Relaxed structures: GeO2

Films of GeO2 with (001) faces were cut to different thicknesses. Each has the bulk's composition, and bare surfaces. The in-plane lattice was held at the bulk's, and all atoms relaxed.

The (001) surface of GeO2 (P42/mnm), 10.2 Å film, relaxed in PBE (doubtful):
21
Lattice="4.4875 0 0 0 4.4875 0 0 0 21.7149" pbc="T T F"
O 1.254 1.254 6.318
O 3.233 3.233 6.318
Ge 0 0 6.691
Ge 2.244 2.244 7.794
O 3.585 0.903 7.992
O 0.903 3.585 7.992
O 1.374 1.374 9.377
O 3.113 3.113 9.377
Ge 0 0 9.451
O 3.616 0.872 10.857
Ge 2.244 2.244 10.857
O 0.872 3.616 10.857
Ge 0 0 12.263
O 1.374 1.374 12.338
O 3.113 3.113 12.338
O 3.585 0.903 13.723
O 0.903 3.585 13.723
Ge 2.244 2.244 13.921
Ge 0 0 15.024
O 1.254 1.254 15.397
O 3.233 3.233 15.397
